Sr5MoCr4O15 (P1)

The starting structure is that of Sr5ZrTi4O15 (R-3m), with Ti replaced by Cr, and Zr replaced by Mo.

Method
VASP relaxed the atoms and the lattice in PBE+U, with PBE PAW potentials (O, Cr_pv, Sr_sv, Mo_pv), a 520 eV cutoff, Gaussian smearing of 0.05 eV, U = 3.7 eV on Cr d, U = 4.38 eV on Mo d and 5×5×5 k-points along the computed cell's own vectors. r2SCAN was run once at that geometry, with no U, from the same starting spins. Its potential for Cr has the 3p shell in the core. The spins are collinear and spin–orbit coupling is left out, so no moment has an orbital part. An atom's moment is the part within a sphere round it, so the atoms' moments needn't add up to the cell's. In a test, such moments on V to Ni lay typically 0.2 to 0.4 μB from measured ordered moments. In a test, a search of spin orders like the one below ended with antiparallel spins for three in four known antiferromagnets, and with parallel ones for seven in eight ferromagnets.

Computing times, on virtual CPUs of a shared Intel Xeon server
Method | k-points | Work | Runs | Total CPU time
PBE+U (VASP) | 5×5×5 | 1 cell of 25 atoms, relaxed | 24 | 67 h
r2SCAN (VASP) | 5×5×5 | 1 cell of 25 atoms, fixed geometry | 1 | 25 h
A total includes any relaxation, mostly from another method's geometry, and further runs for band edges, spin states, other properties or references, whose cells and meshes can differ.

The relaxed crystal lies within 0.1 Å of the higher symmetry C2. In a test of crystals so near a higher symmetry, about one in twenty had stopped over 1 meV per atom short of its minimum. The PBE+U formation energy is against the pure elements, each relaxed by the same method but with no U on Cr or Mo. It includes the fitted corrections of Wang et al. (2021) that the Materials Project uses: −0.687 eV for each O, −1.999 eV for each Cr and −3.202 eV for each Mo. In a test on known compounds, such values lay typically 0.05 eV per atom from measured enthalpies, and over 0.18 in one case of ten. It doesn't show whether the crystal is stable against other compounds.

Structure
The crystal is triclinic (P1). Its 25-atom cell in extended XYZ format, in Å:
25
Lattice="-5.5443 -0.0083 0.0121 2.765 -4.8021 -0.0076 2.7498 1.6098 11.3466" pbc="T T T"
O 2.708 -3.244 7.915
O -2.815 0.018 3.409
O 0.043 -1.546 5.675
O 2.722 0.038 10.221
O -2.759 -3.262 1.12
O -1.376 -0.83 7.944
O 1.355 -2.453 3.412
O -1.36 -3.935 5.661
O 1.293 -2.409 10.22
O -1.353 -0.801 1.119
O 1.347 -0.745 7.904
O -1.348 -2.38 3.436
O -1.378 0.788 5.673
O 4.114 -2.419 10.263
O -4.178 -0.828 1.076
Cr -2.778 -1.612 2.326
Cr -0.021 -3.206 4.53
Cr -0.019 -0.005 6.804
Cr 2.739 -1.598 9.011
Sr -0.028 -3.201 7.797
Sr -0.003 -0.001 3.541
Sr -2.776 -1.594 5.674
Sr -0.045 -0.008 10.05
Sr -0.011 -3.22 1.285
Mo 2.74 1.598 11.34

Spin moments in μB, in the same order of atoms:
PBE+U: −0.03 0.00 −0.03 0.00 0.00 0.00 0.04 0.05 0.01 0.00 −0.02 0.02 −0.01 0.00 0.00 2.83 −2.06 2.04 −2.83 0.00 0.00 0.00 0.00 0.00 0.00
r2SCAN: −0.03 0.00 −0.04 0.00 0.00 0.01 0.05 0.07 0.00 0.00 −0.02 0.01 −0.01 0.00 0.00 2.66 −2.00 1.97 −2.66 0.00 0.00 0.00 0.00 0.00 0.00

Results
Net spin moment of the 25-atom cell: PBE+U gives 0.00 μB, r2SCAN gives 0.02 μB
Formation energy: PBE+U gives −2.686 eV/atom
Volume: PBE+U gives 12.10 Å³ per atom

In PBE+U the state given has antiparallel spins that cancel, and a gap at the computed k-points. Its spins started with sizes of 4 μB on Cr. The crystal was first relaxed from a start with parallel spins, and two other patterns of signs were then tried at that geometry. The lower lay 60 meV per atom of Cr below the first state, so it was relaxed in its turn and was taken further. The first had parallel spins, with a net moment of 10.00 μB for this cell. An order that wasn't tried may lie lower. While the symmetry was kept, the lowest of these states had partly filled d levels and no gap. So it was relaxed again with no symmetry, which lets the d orbitals fill otherwise. That lowered it by 17 meV per atom, and gave the structure and values here. The orders weren't compared again. Any distortions of under 0.02 Å were then averaged out. The crystal started in the space group R-3m and ended in P1. That change may belong to this one state at 0 K, and need not be seen in a sample.